Computed properties of Pd2NiSn (P4/nmm)

This crystal was built from Ag2NiSn (P21/m; itself made from Ag3Sn by substitution) by replacing Ag by Pd.

The geometry is from PBEsol (420 eV cutoff) under symmetry constraints. Values from the hybrid HSE06, the machine-learned potential PET-OMat-S and r2SCAN follow a separate relaxation.

Computing times, on virtual CPUs of a shared AMD EPYC server
Method | k-points | One run
PBEsol | 9×9×5 | 33 s on 1 CPU
r2SCAN | 9×9×5 | 33 s on 1 CPU
HSE06 | 7×7×4 | 48 s on 4 CPUs
HSE12 | 7×7×4 | 52 s on 4 CPUs
PET-OMat-S | n/a | under 1 s on 1 CPU
One run is the wall time to compute the 8-atom cell from scratch, at fixed geometry with those k-points, plus any analysis of its bands, orbitals and charges, which differs between methods.

The properties listed below are for a state with no moment on Ni. HSE06 tends to make a metal's bands too wide and its moments too large, so a GGA is often nearer to measurement. The density of states is a broadened average over interpolated bands, and can be 20% or more from the value at the Fermi level itself.

Property | PBEsol | HSE06 | PET-OMat-S | r2SCAN
Formation energy (eV/atom) | −0.393 | −0.485 | −0.365 | −0.340
Volume per atom (Å³) | 14.63 | 14.82 | 15.29 | 14.89
Bulk modulus (GPa) | 182 | 170 | 151 | 172
Density of states at E_F (states/eV per atom) | 0.42 | 0.28 | n/a | 0.41
Shear modulus (GPa) | 52 | 45 | 42 | 45
Debye temperature from elasticity (K) | 298 | 276 | 269 | 279
Highest phonon at Γ (cm⁻¹) | 229 | 227 | 215 | 224

It has no band gap in PBEsol, and the states at the Fermi level are mainly Ni d and Pd d. It has none in HSE06 or HSE12 either.

At 0 K, PBEsol finds no imaginary vibration at the zone centre.

The crystal is tetragonal (P4/nmm). Its primitive cell in fractional coordinates:
a, b, c = 4.011, 4.011, 7.275 Å; α, β, γ = 90°, 90°, 90°
Ni 0.25 0.75 0
Ni 0.75 0.25 0
Pd 0.25 0.25 0.7702
Pd 0.75 0.75 0.2298
Pd 0.25 0.75 0.5
Pd 0.75 0.25 0.5
Sn 0.75 0.75 0.7642
Sn 0.25 0.25 0.2358